Relaxed structures: Ga4SbAs3

One point defect at a time was put into Ga4SbAs3: Ga vacancy; As-on-Sb antisite. The perfect cell has 32 atoms. Its lattice was held, and the atoms relaxed.

Ga4SbAs3 (P-43m), relaxed in PBE (GPAW):
{"group": "P-43m", "cell": {"a": 5.883}, "sites": [["As", "3d", 0, 0, 0.5], ["Ga", "4e", 0.2422, 0.2422, 0.7578], ["Sb", "1b", 0.5, 0.5, 0.5]]}

A neutral Ga vacancy in Ga4SbAs3 (P-43m), 32-atom cell, relaxed in PBE (GPAW):
{"group": "R3m", "cell": {"a": 16.641, "c": 10.19}, "sites": [["As", "9b", 0.0814, 0.1627, 0.4205], ["As", "9b", 0.157, 0.0785, 0.0658], ["As", "18c", 0.0838, 0.4163, 0.4162], ["Ga", "9b", 0.0023, 0.5011, 0.0067], ["Ga", "9b", 0.0824, 0.1649, 0.6768], ["Ga", "9b", 0.1592, 0.0796, 0.3192], ["Ga", "18c", 0.0894, 0.4137, 0.6636], ["Sb", "3a", 0, 0, 0.8128], ["Sb", "9b", 0.0005, 0.5002, 0.7444]]}

A neutral As-on-Sb antisite in Ga4SbAs3 (P-43m), 32-atom cell, relaxed in PBE (GPAW):
{"group": "I-43m", "cell": {"a": 11.767}, "sites": [["As", "2a", 0, 0, 0], ["As", "24g", 0.0003, 0.2482, 0.7518], ["Ga", "8c", 0.123, 0.123, 0.123], ["Ga", "24g", 0.129, 0.3701, 0.3701], ["Sb", "6b", 0, 0, 0.5]]}
